Relaxed structures: FeCo2Ge

In FeCo2Ge, one Co atom in 16 was replaced by Ir or Pt. All runs used one cell of 32 atoms, in which the atoms and the lattice relaxed.

Ir substituting for Co in FeCo2Ge (Fm-3m), 1 in 16, spin-polarized, relaxed in r2SCAN (our DFT code):
{"group": "F-43m", "cell": {"a": 11.472}, "sites": [["Co", "4b", 0, 0, 0.5], ["Co", "4c", 0.25, 0.25, 0.25], ["Co", "4d", 0.25, 0.25, 0.75], ["Co", "24f", 0, 0, 0.2504], ["Co", "24g", 0.0001, 0.25, 0.75], ["Fe", "16e", 0.1247, 0.1247, 0.6247], ["Fe", "16e", 0.1285, 0.1285, 0.1285], ["Ge", "16e", 0.1244, 0.1244, 0.3756], ["Ge", "16e", 0.1275, 0.1275, 0.8725], ["Ir", "4a", 0, 0, 0]]}

Ir substituting for Co in FeCo2Ge (Fm-3m), 1 in 16, spin-polarized, relaxed in PBEsol (our DFT code):
{"group": "F-43m", "cell": {"a": 11.352}, "sites": [["Co", "4b", 0, 0, 0.5], ["Co", "4c", 0.25, 0.25, 0.25], ["Co", "4d", 0.25, 0.25, 0.75], ["Co", "24f", 0, 0, 0.2487], ["Co", "24g", 0.0003, 0.25, 0.75], ["Fe", "16e", 0.1241, 0.1241, 0.6241], ["Fe", "16e", 0.1294, 0.1294, 0.1294], ["Ge", "16e", 0.1242, 0.1242, 0.3758], ["Ge", "16e", 0.1283, 0.1283, 0.8717], ["Ir", "4a", 0, 0, 0]]}

Ir substituting for Co in FeCo2Ge (Fm-3m), 1 in 16, spin-polarized, relaxed in SOGGA (VASP):
{"group": "F-43m", "cell": {"a": 11.317}, "sites": [["Co", "4b", 0, 0, 0.5], ["Co", "4c", 0.25, 0.25, 0.25], ["Co", "4d", 0.25, 0.25, 0.75], ["Co", "24f", 0, 0, 0.2486], ["Co", "24g", 0.0003, 0.25, 0.75], ["Fe", "16e", 0.124, 0.124, 0.624], ["Fe", "16e", 0.1294, 0.1294, 0.1294], ["Ge", "16e", 0.1242, 0.1242, 0.3758], ["Ge", "16e", 0.1283, 0.1283, 0.8717], ["Ir", "4a", 0, 0, 0]]}

Pt substituting for Co in FeCo2Ge (Fm-3m), 1 in 16, spin-polarized, relaxed in r2SCAN (our DFT code):
{"group": "F-43m", "cell": {"a": 11.501}, "sites": [["Co", "4b", 0, 0, 0.5], ["Co", "4c", 0.25, 0.25, 0.25], ["Co", "4d", 0.25, 0.25, 0.75], ["Co", "24f", 0, 0, 0.2496], ["Co", "24g", 0.0003, 0.25, 0.25], ["Fe", "16e", 0.1245, 0.1245, 0.6245], ["Fe", "16e", 0.1294, 0.1294, 0.1294], ["Ge", "16e", 0.1241, 0.1241, 0.3759], ["Ge", "16e", 0.129, 0.129, 0.871], ["Pt", "4a", 0, 0, 0]]}

Pt substituting for Co in FeCo2Ge (Fm-3m), 1 in 16, spin-polarized, relaxed in PBEsol (our DFT code):
{"group": "F-43m", "cell": {"a": 11.368}, "sites": [["Co", "4b", 0, 0, 0.5], ["Co", "4c", 0.25, 0.25, 0.25], ["Co", "4d", 0.25, 0.25, 0.75], ["Co", "24f", 0, 0, 0.2489], ["Co", "24g", 0.0011, 0.25, 0.75], ["Fe", "16e", 0.1238, 0.1238, 0.6238], ["Fe", "16e", 0.1305, 0.1305, 0.1305], ["Ge", "16e", 0.1243, 0.1243, 0.3757], ["Ge", "16e", 0.1291, 0.1291, 0.8709], ["Pt", "4a", 0, 0, 0]]}

Pt substituting for Co in FeCo2Ge (Fm-3m), 1 in 16, spin-polarized, relaxed in SOGGA (VASP):
{"group": "F-43m", "cell": {"a": 11.331}, "sites": [["Co", "4b", 0, 0, 0.5], ["Co", "4c", 0.25, 0.25, 0.25], ["Co", "4d", 0.25, 0.25, 0.75], ["Co", "24f", 0, 0, 0.2486], ["Co", "24g", 0.0009, 0.25, 0.75], ["Fe", "16e", 0.1237, 0.1237, 0.6237], ["Fe", "16e", 0.1305, 0.1305, 0.1305], ["Ge", "16e", 0.1243, 0.1243, 0.3757], ["Ge", "16e", 0.1291, 0.1291, 0.8709], ["Pt", "4a", 0, 0, 0]]}
